Relaxed structures: HfSeTe

Sheets with different numbers of (100) layers were taken from layered HfSeTe, stacked as in the bulk. Indices refer to the conventional cell of the ordered crystal (P2/m). On the hexagonal axes of the simpler crystal in which Se and Te aren't told apart, (100) is of the type {0001}. Each sheet stands free in vacuum, and its atoms and in-plane lattice relaxed.

A sheet of HfSeTe (P2/m), 1 layer, relaxed in PBE+D3(BJ) (GPAW):
6
Lattice="3.8071 0 0 0 6.5997 0 0 0 16.7076" pbc="T T F"
Te 0 4.4 6.497
Se 1.904 1.11 6.824
Hf 0 0 8.354
Hf 1.904 3.3 8.354
Se 1.904 5.49 9.883
Te 0 2.2 10.21

A sheet of HfSeTe (P2/m), 2 layers, relaxed in PBE+D3(BJ) (GPAW):
12
Lattice="3.7998 0 0 0 6.5598 0 0 0 23.1393" pbc="T T F"
Te 0 4.372 6.484
Se 1.9 1.096 6.813
Hf 0 0.003 8.343
Hf 1.9 3.284 8.356
Se 1.9 5.466 9.89
Te 0 2.192 10.2
Te 0 4.605 12.939
Se 1.9 1.332 13.25
Hf 0 0.235 14.796
Hf 1.9 3.513 14.784
Se 1.9 5.702 16.327
Te 0 2.426 16.656
